Relaxed structures: MgCu6In

In MgCu6In, every Cu atom was replaced by Zn or Au. Each began in the structure of MgCu6In, and the atoms and the lattice relaxed within its symmetry.

MgCu6In (P-6m2), relaxed in PBEsol (our DFT code):
{"group": "P-6m2", "cell": {"a": 5.326, "c": 4.308}, "sites": [["Cu", "3j", 0.0181, 0.5091, 0], ["Cu", "3k", 0.1737, 0.3475, 0.5], ["In", "1f", "2/3", "1/3", 0.5], ["Mg", "1a", 0, 0, 0]]}

MgCu6In (P-6m2), relaxed in LDA (VASP):
{"group": "P-6m2", "cell": {"a": 5.266, "c": 4.262}, "sites": [["Cu", "3j", 0.0182, 0.5091, 0], ["Cu", "3k", 0.1736, 0.3471, 0.5], ["In", "1f", "2/3", "1/3", 0.5], ["Mg", "1a", 0, 0, 0]]}

MgCu6In (P-6m2), relaxed in OFR2 (VASP):
{"group": "P-6m2", "cell": {"a": 5.322, "c": 4.305}, "sites": [["Cu", "3j", 0.0182, 0.5091, 0], ["Cu", "3k", 0.1735, 0.3469, 0.5], ["In", "1f", "2/3", "1/3", 0.5], ["Mg", "1a", 0, 0, 0]]}

MgCu6In (P-6m2), relaxed in r2SCAN+rVV10 (VASP):
{"group": "P-6m2", "cell": {"a": 5.332, "c": 4.312}, "sites": [["Cu", "3j", 0.0185, 0.5092, 0], ["Cu", "3k", 0.1733, 0.3466, 0.5], ["In", "1f", "2/3", "1/3", 0.5], ["Mg", "1a", 0, 0, 0]]}

MgCu6In (P-6m2), relaxed in HSE06 (our DFT code):
{"group": "P-6m2", "cell": {"a": 5.423, "c": 4.373}, "sites": [["Cu", "3j", 0.0164, 0.5082, 0], ["Cu", "3k", 0.1738, 0.3476, 0.5], ["In", "1f", "2/3", "1/3", 0.5], ["Mg", "1a", 0, 0, 0]]}

MgZn6In (P-6m2), unstable to distortion according to a learned potential, relaxed in PBEsol (our DFT code):
{"group": "P-6m2", "cell": {"a": 5.875, "c": 4.366}, "sites": [["In", "1f", "2/3", "1/3", 0.5], ["Mg", "1a", 0, 0, 0], ["Zn", "3j", 0.0303, 0.5152, 0], ["Zn", "3k", 0.1716, 0.3431, 0.5]]}

MgZn6In (P-6m2), unstable to distortion according to a learned potential, relaxed in LDA (VASP):
{"group": "P-6m2", "cell": {"a": 5.813, "c": 4.292}, "sites": [["In", "1f", "2/3", "1/3", 0.5], ["Mg", "1a", 0, 0, 0], ["Zn", "3j", 0.0318, 0.5159, 0], ["Zn", "3k", 0.1712, 0.3425, 0.5]]}

MgZn6In (P-6m2), unstable to distortion according to a learned potential, relaxed in r2SCAN+rVV10 (VASP):
{"group": "P-6m2", "cell": {"a": 5.87, "c": 4.373}, "sites": [["In", "1f", "2/3", "1/3", 0.5], ["Mg", "1a", 0, 0, 0], ["Zn", "3j", 0.0304, 0.5152, 0], ["Zn", "3k", 0.1706, 0.3412, 0.5]]}

MgZn6In (P-6m2), unstable to distortion according to a learned potential, relaxed in HSE06 (our DFT code):
{"group": "P-6m2", "cell": {"a": 5.963, "c": 4.499}, "sites": [["In", "1f", "2/3", "1/3", 0.5], ["Mg", "1a", 0, 0, 0], ["Zn", "3j", 0.0278, 0.5139, 0], ["Zn", "3k", 0.1697, 0.3393, 0.5]]}

MgAu6In (P-6m2), relaxed in LDA (VASP):
{"group": "P-6m2", "cell": {"a": 5.751, "c": 4.749}, "sites": [["Au", "3j", 0.0014, 0.5007, 0], ["Au", "3k", 0.1652, 0.3304, 0.5], ["In", "1f", "2/3", "1/3", 0.5], ["Mg", "1a", 0, 0, 0]]}

MgAu6In (P-6m2), relaxed in OFR2 (VASP):
{"group": "P-6m2", "cell": {"a": 5.803, "c": 4.793}, "sites": [["Au", "3j", 0.0014, 0.5007, 0], ["Au", "3k", 0.1648, 0.3295, 0.5], ["In", "1f", "2/3", "1/3", 0.5], ["Mg", "1a", 0, 0, 0]]}

MgAu6In (P-6m2), relaxed in r2SCAN+rVV10 (VASP):
{"group": "P-6m2", "cell": {"a": 5.824, "c": 4.806}, "sites": [["Au", "3j", 0.0012, 0.5006, 0], ["Au", "3k", 0.1646, 0.3292, 0.5], ["In", "1f", "2/3", "1/3", 0.5], ["Mg", "1a", 0, 0, 0]]}

MgAu6In (P-6m2), relaxed in HSE06 (our DFT code):
{"group": "P-6m2", "cell": {"a": 5.875, "c": 4.789}, "sites": [["Au", "3j", 0.0015, 0.5007, 0], ["Au", "3k", 0.165, 0.33, 0.5], ["In", "1f", "2/3", "1/3", 0.5], ["Mg", "1a", 0, 0, 0]]}

MgZn6In (P-6m2), held on the lattice of MgCu6In, relaxed in r2SCAN (our DFT code):
{"group": "P-6m2", "cell": {"a": 5.35, "c": 4.325}, "sites": [["In", "1f", "2/3", "1/3", 0.5], ["Mg", "1a", 0, 0, 0], ["Zn", "3j", 0.0187, 0.5093, 0], ["Zn", "3k", 0.1679, 0.3358, 0.5]]}

MgZn6In (P-6m2), held on the lattice of MgCu6In, relaxed in PBEsol (our DFT code):
{"group": "P-6m2", "cell": {"a": 5.326, "c": 4.308}, "sites": [["In", "1f", "2/3", "1/3", 0.5], ["Mg", "1a", 0, 0, 0], ["Zn", "3j", 0.0182, 0.5091, 0], ["Zn", "3k", 0.168, 0.336, 0.5]]}

MgZn6In (P-6m2), held on the lattice of MgCu6In, relaxed in LDA (VASP):
{"group": "P-6m2", "cell": {"a": 5.266, "c": 4.262}, "sites": [["In", "1f", "2/3", "1/3", 0.5], ["Mg", "1a", 0, 0, 0], ["Zn", "3j", 0.0185, 0.5093, 0], ["Zn", "3k", 0.1678, 0.3355, 0.5]]}

MgZn6In (P-6m2), held on the lattice of MgCu6In, relaxed in r2SCAN+rVV10 (VASP):
{"group": "P-6m2", "cell": {"a": 5.332, "c": 4.313}, "sites": [["In", "1f", "2/3", "1/3", 0.5], ["Mg", "1a", 0, 0, 0], ["Zn", "3j", 0.0183, 0.5091, 0], ["Zn", "3k", 0.1677, 0.3354, 0.5]]}

MgZn6In (P-6m2), held on the lattice of MgCu6In, relaxed in HSE06 (our DFT code):
{"group": "P-6m2", "cell": {"a": 5.424, "c": 4.373}, "sites": [["In", "1f", "2/3", "1/3", 0.5], ["Mg", "1a", 0, 0, 0], ["Zn", "3j", 0.0187, 0.5093, 0], ["Zn", "3k", 0.1669, 0.3339, 0.5]]}
